Relaxed structures: Mo2N

In Mo2N at 8 GPa, every Mo atom was replaced by Ti, Nb, Ru or W. Each began in the structure of Mo2N, and the atoms and the lattice relaxed at 8 GPa within its symmetry.

Mo2N (R-3m), at 8 GPa, relaxed in r2SCAN+SOC (our DFT code):
{"group": "R-3m", "cell": {"a": 2.857, "c": 14.871}, "sites": [["Mo", "6c", 0, 0, 0.2427], ["N", "3a", 0, 0, 0]]}

Mo2N (R-3m), at 8 GPa, relaxed in SCAN+rVV10 (VASP):
{"group": "R-3m", "cell": {"a": 2.852, "c": 14.824}, "sites": [["Mo", "6c", 0, 0, 0.2423], ["N", "3a", 0, 0, 0]]}

Mo2N (R-3m), at 8 GPa, relaxed in HISS+SOC (our DFT code):
{"group": "R-3m", "cell": {"a": 2.824, "c": 14.798}, "sites": [["Mo", "6c", 0, 0, 0.2429], ["N", "3a", 0, 0, 0]]}

Mo2N (R-3m), at 8 GPa, relaxed in WC (SIESTA):
{"group": "R-3m", "cell": {"a": 2.861, "c": 14.747}, "sites": [["Mo", "6c", 0, 0, 0.2427], ["N", "3a", 0, 0, 0]]}

Ti2N (R-3m), at 8 GPa, relaxed in r2SCAN (our DFT code):
{"group": "R-3m", "cell": {"a": 2.969, "c": 14.086}, "sites": [["N", "3a", 0, 0, 0], ["Ti", "6c", 0, 0, 0.2533]]}

Ti2N (R-3m), at 8 GPa, relaxed in PBEsol (our DFT code):
{"group": "R-3m", "cell": {"a": 2.952, "c": 13.945}, "sites": [["N", "3a", 0, 0, 0], ["Ti", "6c", 0, 0, 0.2533]]}

Ti2N (R-3m), at 8 GPa, relaxed in LDA (VASP):
{"group": "R-3m", "cell": {"a": 2.935, "c": 13.83}, "sites": [["N", "3a", 0, 0, 0], ["Ti", "6c", 0, 0, 0.2529]]}

Ti2N (R-3m), at 8 GPa, relaxed in r2SCAN+SOC (our DFT code):
{"group": "R-3m", "cell": {"a": 2.969, "c": 14.088}, "sites": [["N", "3a", 0, 0, 0], ["Ti", "6c", 0, 0, 0.2533]]}

Ti2N (R-3m), at 8 GPa, relaxed in SCAN+rVV10 (VASP):
{"group": "R-3m", "cell": {"a": 2.969, "c": 14.049}, "sites": [["N", "3a", 0, 0, 0], ["Ti", "6c", 0, 0, 0.2533]]}

Ti2N (R-3m), at 8 GPa, relaxed in HSE06 (our DFT code):
{"group": "R-3m", "cell": {"a": 2.959, "c": 14.007}, "sites": [["N", "3a", 0, 0, 0], ["Ti", "6c", 0, 0, 0.2541]]}

Nb2N (R-3m), at 8 GPa, relaxed in r2SCAN (our DFT code):
{"group": "R-3m", "cell": {"a": 3.009, "c": 15.124}, "sites": [["N", "3a", 0, 0, 0], ["Nb", "6c", 0, 0, 0.248]]}

Nb2N (R-3m), at 8 GPa, relaxed in PBEsol (our DFT code):
{"group": "R-3m", "cell": {"a": 3.019, "c": 14.774}, "sites": [["N", "3a", 0, 0, 0], ["Nb", "6c", 0, 0, 0.2493]]}

Nb2N (R-3m), at 8 GPa, relaxed in LDA (VASP):
{"group": "R-3m", "cell": {"a": 3.019, "c": 14.784}, "sites": [["N", "3a", 0, 0, 0], ["Nb", "6c", 0, 0, 0.2489]]}

Nb2N (R-3m), at 8 GPa, relaxed in r2SCAN+SOC (our DFT code):
{"group": "R-3m", "cell": {"a": 3.009, "c": 15.122}, "sites": [["N", "3a", 0, 0, 0], ["Nb", "6c", 0, 0, 0.2481]]}

Nb2N (R-3m), at 8 GPa, relaxed in SCAN+rVV10 (VASP):
{"group": "R-3m", "cell": {"a": 3.007, "c": 15.018}, "sites": [["N", "3a", 0, 0, 0], ["Nb", "6c", 0, 0, 0.2482]]}

Nb2N (R-3m), at 8 GPa, relaxed in HSE06 (our DFT code):
{"group": "R-3m", "cell": {"a": 3.019, "c": 14.834}, "sites": [["N", "3a", 0, 0, 0], ["Nb", "6c", 0, 0, 0.2493]]}

Ru2N (R-3m), at 8 GPa, relaxed in r2SCAN (our DFT code):
{"group": "R-3m", "cell": {"a": 2.727, "c": 15.008}, "sites": [["N", "3a", 0, 0, 0], ["Ru", "6c", 0, 0, 0.2401]]}

Ru2N (R-3m), at 8 GPa, relaxed in PBEsol (our DFT code):
{"group": "R-3m", "cell": {"a": 2.703, "c": 15.019}, "sites": [["N", "3a", 0, 0, 0], ["Ru", "6c", 0, 0, 0.2398]]}

Ru2N (R-3m), at 8 GPa, relaxed in LDA (VASP):
{"group": "R-3m", "cell": {"a": 2.687, "c": 14.968}, "sites": [["N", "3a", 0, 0, 0], ["Ru", "6c", 0, 0, 0.2395]]}

Ru2N (R-3m), at 8 GPa, relaxed in r2SCAN+SOC (our DFT code):
{"group": "R-3m", "cell": {"a": 2.727, "c": 15.017}, "sites": [["N", "3a", 0, 0, 0], ["Ru", "6c", 0, 0, 0.24]]}

Ru2N (R-3m), at 8 GPa, relaxed in SCAN+rVV10 (VASP):
{"group": "R-3m", "cell": {"a": 2.715, "c": 14.982}, "sites": [["N", "3a", 0, 0, 0], ["Ru", "6c", 0, 0, 0.2396]]}

Ru2N (R-3m), at 8 GPa, relaxed in HSE06 (our DFT code):
{"group": "R-3m", "cell": {"a": 2.726, "c": 14.741}, "sites": [["N", "3a", 0, 0, 0], ["Ru", "6c", 0, 0, 0.2412]]}

W2N (R-3m), at 8 GPa, relaxed in r2SCAN (our DFT code):
{"group": "R-3m", "cell": {"a": 2.856, "c": 15.051}, "sites": [["N", "3a", 0, 0, 0], ["W", "6c", 0, 0, 0.2416]]}

W2N (R-3m), at 8 GPa, relaxed in PBEsol (our DFT code):
{"group": "R-3m", "cell": {"a": 2.853, "c": 14.898}, "sites": [["N", "3a", 0, 0, 0], ["W", "6c", 0, 0, 0.2419]]}

W2N (R-3m), at 8 GPa, relaxed in LDA (VASP):
{"group": "R-3m", "cell": {"a": 2.843, "c": 14.831}, "sites": [["N", "3a", 0, 0, 0], ["W", "6c", 0, 0, 0.2417]]}

W2N (R-3m), at 8 GPa, relaxed in r2SCAN+SOC (our DFT code):
{"group": "R-3m", "cell": {"a": 2.853, "c": 15.069}, "sites": [["N", "3a", 0, 0, 0], ["W", "6c", 0, 0, 0.2415]]}

W2N (R-3m), at 8 GPa, relaxed in SCAN+rVV10 (VASP):
{"group": "R-3m", "cell": {"a": 2.845, "c": 14.979}, "sites": [["N", "3a", 0, 0, 0], ["W", "6c", 0, 0, 0.241]]}

W2N (R-3m), at 8 GPa, relaxed in HSE06 (our DFT code):
{"group": "R-3m", "cell": {"a": 2.848, "c": 14.967}, "sites": [["N", "3a", 0, 0, 0], ["W", "6c", 0, 0, 0.242]]}

W2N (R-3m), at 8 GPa, relaxed in HISS+SOC (our DFT code):
{"group": "R-3m", "cell": {"a": 2.832, "c": 15.021}, "sites": [["N", "3a", 0, 0, 0], ["W", "6c", 0, 0, 0.2419]]}

W2N (R-3m), at 8 GPa, relaxed in WC (SIESTA):
{"group": "R-3m", "cell": {"a": 2.863, "c": 14.98}, "sites": [["N", "3a", 0, 0, 0], ["W", "6c", 0, 0, 0.2416]]}
